Relaxed structures: LiMgCl2Br

Films of LiMgCl2Br were cut with (001) or (100) faces. Each has the bulk's composition, and bare surfaces. Indices refer to the conventional cell of the ordered crystal (P21/m). The in-plane lattice was held at the bulk's, and all atoms relaxed.

LiMgCl2Br (P21/m), relaxed in PBEsol (GPAW):
{"group": "P2_1/m", "cell": {"a": 6.484, "b": 3.751, "c": 9.357, "beta": 105.08}, "sites": [["Br", "2e", 0.4771, 0.25, 0.6663], ["Cl", "2e", 0.0038, 0.75, 0.665], ["Cl", "2e", 0.2749, 0.25, 0.9883], ["Li", "2e", 0.1932, 0.75, 0.4622], ["Mg", "2e", 0.3599, 0.75, 0.8363]]}

LiMgCl2Br (P21/m), relaxed in rVV10 (our DFT code):
{"group": "P2_1/m", "cell": {"a": 6.418, "b": 3.81, "c": 9.375, "beta": 103.71}, "sites": [["Br", "2e", 0.483, 0.25, 0.6683], ["Cl", "2e", 0.0025, 0.75, 0.6654], ["Cl", "2e", 0.2694, 0.25, 0.9897], ["Li", "2e", 0.1855, 0.75, 0.4533], ["Mg", "2e", 0.3598, 0.75, 0.8374]]}

LiMgCl2Br (P21/m), relaxed in SG4 (VASP):
{"group": "P2_1/m", "cell": {"a": 6.555, "b": 3.741, "c": 9.408, "beta": 105.89}, "sites": [["Br", "2e", 0.4771, 0.25, 0.6666], ["Cl", "2e", 0.0065, 0.75, 0.6635], ["Cl", "2e", 0.2774, 0.25, 0.9857], ["Li", "2e", 0.1908, 0.75, 0.4632], ["Mg", "2e", 0.3621, 0.75, 0.8354]]}

LiMgCl2Br (P21/m), relaxed in r2SCAN+rVV10 (our DFT code):
{"group": "P2_1/m", "cell": {"a": 6.403, "b": 3.763, "c": 9.331, "beta": 104.3}, "sites": [["Br", "2e", 0.4797, 0.25, 0.6684], ["Cl", "2e", 0.0013, 0.75, 0.6655], ["Cl", "2e", 0.2712, 0.25, 0.9897], ["Li", "2e", 0.1912, 0.75, 0.4586], ["Mg", "2e", 0.3587, 0.75, 0.8373]]}

LiMgCl2Br (P21/m), relaxed in AM05 (SIESTA):
{"group": "P2_1/m", "cell": {"a": 6.641, "b": 3.798, "c": 9.478, "beta": 105.49}, "sites": [["Br", "2e", 0.4716, 0.25, 0.6651], ["Cl", "2e", 0.0056, 0.75, 0.6648], ["Cl", "2e", 0.278, 0.25, 0.9889], ["Li", "2e", 0.1901, 0.75, 0.4636], ["Mg", "2e", 0.36, 0.75, 0.8363]]}

The (001) surface of LiMgCl2Br (P21/m), 9.0 Å film, relaxed in HSE06 (our DFT code) (doubtful: two programs disagree under PBEsol):
10
Lattice="6.5648 0 0 0 3.8124 0 0 0 21.8036" pbc="T T F"
Cl 4.315 2.859 6.417
Mg 3.914 0.953 7.825
Br 2.545 2.859 9.309
Cl 5.699 0.953 9.442
Li 0.149 2.859 10.503
Li 3.921 0.953 11.3
Cl 4.935 2.859 12.361
Br 1.525 0.953 12.494
Mg 0.156 2.859 13.979
Cl 6.319 0.953 15.387

The (001) surface of LiMgCl2Br (P21/m), 9.0 Å film, relaxed in PBEsol (GPAW) (doubtful: two programs disagree under PBEsol):
10
Lattice="6.4794 0 0 0 3.7517 0 0 0 21.8036" pbc="T T F"
Cl 4.237 2.814 6.395
Mg 3.881 0.938 7.836
Cl 5.68 0.938 9.43
Br 2.546 2.814 9.357
Li 0.168 2.814 10.612
Li 3.849 0.938 11.192
Br 1.47 0.938 12.447
Cl 4.816 2.814 12.374
Mg 0.136 2.814 13.967
Cl 6.259 0.938 15.408

The (001) surface of LiMgCl2Br (P21/m), 9.0 Å film, relaxed in r2SCAN (our DFT code) (doubtful: two programs disagree under PBEsol):
10
Lattice="6.5064 0 0 0 3.7918 0 0 0 21.8036" pbc="T T F"
Cl 4.308 2.844 6.401
Mg 3.897 0.948 7.816
Br 2.527 2.844 9.307
Cl 5.677 0.948 9.437
Li 0.163 2.844 10.546
Li 3.87 0.948 11.258
Cl 4.863 2.844 12.367
Br 1.506 0.948 12.497
Mg 0.136 2.844 13.987
Cl 6.231 0.948 15.402

The (001) surface of LiMgCl2Br (P21/m), 9.0 Å film, relaxed in rVV10 (our DFT code):
10
Lattice="6.4165 0 0 0 3.8099 0 0 0 21.8036" pbc="T T F"
Cl 4.272 2.857 6.369
Mg 3.847 0.952 7.789
Br 2.464 2.857 9.289
Cl 5.617 0.952 9.439
Li 0.15 2.857 10.552
Li 3.827 0.952 11.252
Cl 4.777 2.857 12.365
Br 1.514 0.952 12.514
Mg 0.13 2.857 14.015
Cl 6.122 0.952 15.434

The (001) surface of LiMgCl2Br (P21/m), 9.0 Å film, relaxed in SG4 (VASP):
10
Lattice="6.5502 0 0 0 3.7403 0 0 0 21.8036" pbc="T T F"
Cl 4.277 2.805 6.407
Mg 3.931 0.935 7.851
Cl 5.738 0.935 9.433
Br 2.592 2.805 9.368
Li 0.159 2.805 10.615
Li 3.902 0.935 11.189
Br 1.468 0.935 12.436
Cl 4.873 2.805 12.37
Mg 0.129 2.805 13.952
Cl 6.333 0.935 15.396

The (001) surface of LiMgCl2Br (P21/m), 9.0 Å film, relaxed in r2SCAN+rVV10 (our DFT code):
10
Lattice="6.4011 0 0 0 3.7625 0 0 0 21.8036" pbc="T T F"
Cl 4.262 2.822 6.399
Mg 3.846 0.941 7.818
Br 2.487 2.822 9.312
Cl 5.615 0.941 9.442
Li 0.167 2.822 10.589
Li 3.801 0.941 11.215
Cl 4.754 2.822 12.362
Br 1.481 0.941 12.492
Mg 0.122 2.822 13.985
Cl 6.107 0.941 15.404

The (001) surface of LiMgCl2Br (P21/m), 9.0 Å film, relaxed in AM05 (SIESTA):
10
Lattice="6.6387 0 0 0 3.7971 0 0 0 21.8036" pbc="T T F"
Cl 4.33 2.848 6.341
Mg 3.978 0.949 7.804
Cl 5.814 0.949 9.414
Br 2.646 2.848 9.36
Li 0.145 2.848 10.618
Li 3.97 0.949 11.185
Br 1.469 0.949 12.443
Cl 4.94 2.848 12.389
Mg 0.137 2.848 14
Cl 6.424 0.949 15.462

The (100) surface of LiMgCl2Br (P21/m), 12.5 Å film, relaxed in HSE06 (our DFT code):
20
Lattice="3.8124 0 0 0 9.4992 0 0 0 25.2468" pbc="T T F"
Br 2.859 2.546 6.491
Cl 2.859 8.678 7.027
Mg 0.953 0.66 7.177
Li 0.953 3.639 8.347
Cl 0.953 1.454 9.476
Cl 2.859 4.556 9.524
Li 2.859 2.274 10.675
Cl 0.953 7.14 11.224
Mg 2.859 5.59 11.758
Br 0.953 3.813 12.505
Br 2.859 0.516 12.741
Mg 0.953 8.238 13.489
Cl 2.859 6.689 14.023
Li 0.953 2.055 14.572
Cl 0.953 9.272 15.722
Cl 2.859 2.875 15.771
Li 2.859 0.689 16.899
Mg 2.859 3.669 18.07
Cl 0.953 5.15 18.22
Br 0.953 1.783 18.755

The (100) surface of LiMgCl2Br (P21/m), 12.5 Å film, relaxed in PBEsol (GPAW):
20
Lattice="3.7517 0 0 0 9.3614 0 0 0 25.2468" pbc="T T F"
Br 2.814 2.475 6.515
Cl 2.814 8.453 7.046
Mg 0.938 0.592 7.22
Li 0.938 3.555 8.31
Cl 0.938 1.387 9.508
Cl 2.814 4.524 9.495
Li 2.814 2.3 10.712
Cl 0.938 7.094 11.216
Mg 2.814 5.527 11.729
Br 0.938 3.729 12.457
Br 2.814 0.537 12.79
Mg 0.938 8.101 13.518
Cl 2.814 6.534 14.03
Li 0.938 1.966 14.535
Cl 2.814 2.879 15.738
Cl 0.938 9.104 15.752
Li 2.814 0.711 16.937
Mg 2.814 3.674 18.027
Cl 0.938 5.174 18.201
Br 0.938 1.791 18.731

The (100) surface of LiMgCl2Br (P21/m), 12.5 Å film, relaxed in r2SCAN (our DFT code):
20
Lattice="3.7918 0 0 0 9.4443 0 0 0 25.2468" pbc="T T F"
Br 2.844 2.481 6.487
Cl 2.844 8.549 7.09
Mg 0.948 0.601 7.211
Li 0.948 3.61 8.313
Cl 0.948 1.424 9.494
Cl 2.844 4.548 9.5
Li 2.844 2.276 10.695
Cl 0.948 7.131 11.215
Mg 2.844 5.57 11.736
Br 0.948 3.785 12.485
Br 2.844 0.519 12.762
Mg 0.948 8.178 13.511
Cl 2.844 6.617 14.031
Li 0.948 2.027 14.552
Cl 0.948 9.201 15.747
Cl 2.844 2.88 15.753
Li 2.844 0.694 16.934
Mg 2.844 3.703 18.035
Cl 0.948 5.199 18.157
Br 0.948 1.823 18.76

The (100) surface of LiMgCl2Br (P21/m), 12.5 Å film, relaxed in rVV10 (our DFT code):
20
Lattice="3.8099 0 0 0 9.3761 0 0 0 25.2468" pbc="T T F"
Br 2.857 2.128 6.563
Mg 0.952 0.29 7.451
Cl 2.857 8.151 7.486
Li 0.952 3.435 8.33
Cl 2.857 4.479 9.424
Cl 0.952 1.325 9.649
Li 2.857 2.25 10.749
Cl 0.952 7.125 11.196
Mg 2.857 5.553 11.662
Br 0.952 3.758 12.44
Br 2.857 0.515 12.807
Mg 0.952 8.096 13.584
Cl 2.857 6.524 14.051
Li 0.952 2.023 14.498
Cl 2.857 2.947 15.598
Cl 0.952 9.169 15.823
Li 2.857 0.838 16.916
Mg 2.857 3.983 17.795
Cl 0.952 5.498 17.761
Br 0.952 2.145 18.684

The (100) surface of LiMgCl2Br (P21/m), 12.5 Å film, relaxed in SG4 (VASP):
20
Lattice="3.7403 0 0 0 9.4124 0 0 0 25.2468" pbc="T T F"
Br 2.805 2.658 6.472
Cl 2.805 8.679 6.885
Mg 0.935 0.758 7.117
Li 0.935 3.649 8.314
Cl 0.935 1.467 9.44
Cl 2.805 4.582 9.511
Li 2.805 2.349 10.676
Cl 0.935 7.122 11.22
Mg 2.805 5.555 11.751
Br 0.935 3.752 12.469
Br 2.805 0.537 12.778
Mg 0.935 8.147 13.496
Cl 2.805 6.58 14.027
Li 0.935 1.941 14.57
Cl 0.935 9.12 15.736
Cl 2.805 2.822 15.807
Li 2.805 0.64 16.932
Mg 2.805 3.531 18.129
Cl 0.935 5.022 18.362
Br 0.935 1.632 18.775

The (100) surface of LiMgCl2Br (P21/m), 12.5 Å film, relaxed in r2SCAN+rVV10 (our DFT code):
20
Lattice="3.7625 0 0 0 9.3375 0 0 0 25.2468" pbc="T T F"
Br 2.822 2.193 6.584
Mg 0.941 0.367 7.429
Cl 2.822 8.194 7.431
Li 0.941 3.454 8.334
Cl 2.822 4.483 9.464
Cl 0.941 1.348 9.632
Li 2.822 2.278 10.767
Cl 0.941 7.092 11.211
Mg 2.822 5.528 11.69
Br 0.941 3.744 12.445
Br 2.822 0.511 12.801
Mg 0.941 8.065 13.557
Cl 2.822 6.5 14.036
Li 0.941 1.977 14.479
Cl 2.822 2.908 15.615
Cl 0.941 9.11 15.783
Li 2.822 0.802 16.912
Mg 2.822 3.888 17.817
Cl 0.941 5.399 17.816
Br 0.941 2.062 18.663

The (100) surface of LiMgCl2Br (P21/m), 12.5 Å film, relaxed in AM05 (SIESTA):
20
Lattice="3.7971 0 0 0 9.4786 0 0 0 25.2468" pbc="T T F"
Br 2.848 2.444 6.445
Cl 2.848 8.503 7.062
Mg 0.949 0.552 7.194
Li 0.949 3.597 8.256
Cl 2.848 4.605 9.434
Cl 0.949 1.43 9.49
Li 2.848 2.378 10.676
Cl 0.949 7.203 11.201
Mg 2.848 5.611 11.703
Br 0.949 3.786 12.421
Br 2.848 0.533 12.826
Mg 0.949 8.187 13.544
Cl 2.848 6.595 14.046
Li 0.949 1.942 14.571
Cl 2.848 2.89 15.757
Cl 0.949 9.193 15.813
Li 2.848 0.723 16.99
Mg 2.848 3.768 18.052
Cl 0.949 5.295 18.185
Br 0.949 1.875 18.802
